Relaxed structures: CdZn4Se5

Films of CdZn4Se5 with (100) faces were cut to different thicknesses. Each has the bulk's composition, and bare surfaces. Indices refer to the conventional cell of the ordered crystal (I-4m2). On the cubic axes of the simpler crystal in which Zn and Cd aren't told apart, (100) is of the type {110}. The in-plane lattice was held at the bulk's, and all atoms relaxed.

The (100) surface of CdZn4Se5 (I-4m2), 4.1 Å film, relaxed in PBE (VASP):
20
Lattice="29.2863 0 0 0 4.1115 0 0 0 15.0558" pbc="T T F"
Se 27.832 0 6.229
Se 4.654 0 6.328
Se 10.426 0 6.333
Se 16.505 0 6.271
Se 22.182 0 6.386
Zn 5.667 2.056 7.173
Zn 11.398 2.056 7.236
Zn 17.479 2.056 7.162
Zn 23.183 2.056 7.243
Cd 29.071 2.056 7.229
Zn 8.539 0 7.812
Cd 14.428 0 7.827
Zn 26.041 0 7.82
Zn 2.836 0 7.893
Zn 20.31 0 7.882
Se 7.539 2.056 8.67
Se 19.298 2.056 8.727
Se 25.069 2.056 8.723
Se 1.861 2.056 8.785
Se 13.189 2.056 8.827

The (100) surface of CdZn4Se5 (I-4m2), 6.2 Å film, relaxed in PBE (VASP):
30
Lattice="29.2863 0 0 0 4.1115 0 0 0 17.1115" pbc="T T F"
Se 16.351 0 6.261
Se 27.595 0 6.341
Se 4.511 0 6.381
Se 10.199 0 6.382
Se 21.974 0 6.383
Zn 5.67 2.056 6.942
Zn 11.361 2.056 6.944
Zn 17.476 2.056 6.898
Zn 23.136 2.056 6.946
Cd 29.071 2.056 6.865
Zn 3.291 0 8.556
Zn 8.98 0 8.556
Cd 14.947 0 8.556
Zn 20.755 0 8.556
Zn 26.456 0 8.556
Se 1.823 2.056 8.556
Se 7.51 2.056 8.556
Se 13.199 2.056 8.556
Se 19.278 2.056 8.556
Se 24.978 2.056 8.556
Zn 5.67 2.056 10.17
Zn 11.361 2.056 10.168
Zn 17.476 2.056 10.214
Zn 23.136 2.056 10.165
Cd 29.071 2.056 10.246
Se 4.511 0 10.731
Se 10.199 0 10.729
Se 21.974 0 10.728
Se 27.595 0 10.771
Se 16.351 0 10.851

The (100) surface of CdZn4Se5 (I-4m2), 8.2 Å film, relaxed in PBE (VASP):
40
Lattice="29.2863 0 0 0 4.1115 0 0 0 19.1673" pbc="T T F"
Se 16.405 0 6.217
Se 4.524 0 6.325
Se 27.564 0 6.25
Se 10.228 0 6.371
Se 21.961 0 6.382
Zn 5.619 2.056 7.015
Zn 17.46 2.056 6.988
Cd 28.974 2.056 6.963
Zn 11.325 2.056 7.067
Zn 23.071 2.056 7.055
Cd 14.827 0 8.343
Zn 3.177 0 8.377
Zn 8.879 0 8.423
Zn 26.348 0 8.367
Zn 20.656 0 8.461
Se 1.755 2.056 8.562
Se 7.448 2.056 8.609
Se 24.922 2.056 8.626
Se 13.141 2.056 8.678
Se 19.222 2.056 8.663
Se 4.578 0 10.504
Se 10.279 0 10.541
Se 27.784 0 10.489
Se 16.398 0 10.606
Se 22.092 0 10.558
Zn 6.012 2.056 10.706
Zn 23.522 2.056 10.744
Cd 0.184 2.056 10.824
Zn 11.705 2.056 10.8
Zn 17.82 2.056 10.791
Zn 8.428 0 12.113
Zn 25.968 0 12.1
Zn 2.817 0 12.179
Cd 14.331 0 12.205
Zn 20.262 0 12.152
Se 7.318 2.056 12.785
Se 19.167 2.056 12.843
Se 24.872 2.056 12.797
Se 12.921 2.056 12.917
Se 1.762 2.056 12.95
